Relaxed structures: SrMgHfTiO6

Hydrostatic pressure was applied to SrMgHfTiO6. The atoms and the lattice relaxed at each pressure.

SrMgHfTiO6 (F-43m), unstable to distortion according to a learned potential, relaxed in PBEsol (ABINIT):
{"group": "F-43m", "cell": {"a": 7.907}, "sites": [["Hf", "4d", 0.25, 0.25, 0.75], ["Mg", "4a", 0, 0, 0], ["O", "24g", 0.0065, 0.25, 0.25], ["Sr", "4b", 0, 0, 0.5], ["Ti", "4c", 0.25, 0.25, 0.25]]}

SrMgHfTiO6 (F-43m), at 2 GPa, relaxed in PBEsol (ABINIT):
{"group": "F-43m", "cell": {"a": 7.879}, "sites": [["Hf", "4d", 0.25, 0.25, 0.75], ["Mg", "4a", 0, 0, 0], ["O", "24g", 0.0065, 0.25, 0.25], ["Sr", "4b", 0, 0, 0.5], ["Ti", "4c", 0.25, 0.25, 0.25]]}

SrMgHfTiO6 (F-43m), at 4 GPa, relaxed in PBEsol (ABINIT):
{"group": "F-43m", "cell": {"a": 7.852}, "sites": [["Hf", "4d", 0.25, 0.25, 0.75], ["Mg", "4a", 0, 0, 0], ["O", "24g", 0.0065, 0.25, 0.25], ["Sr", "4b", 0, 0, 0.5], ["Ti", "4c", 0.25, 0.25, 0.25]]}

SrMgHfTiO6 (F-43m), at 8 GPa, relaxed in PBEsol (ABINIT):
{"group": "F-43m", "cell": {"a": 7.802}, "sites": [["Hf", "4d", 0.25, 0.25, 0.75], ["Mg", "4a", 0, 0, 0], ["O", "24g", 0.0066, 0.25, 0.25], ["Sr", "4b", 0, 0, 0.5], ["Ti", "4c", 0.25, 0.25, 0.25]]}
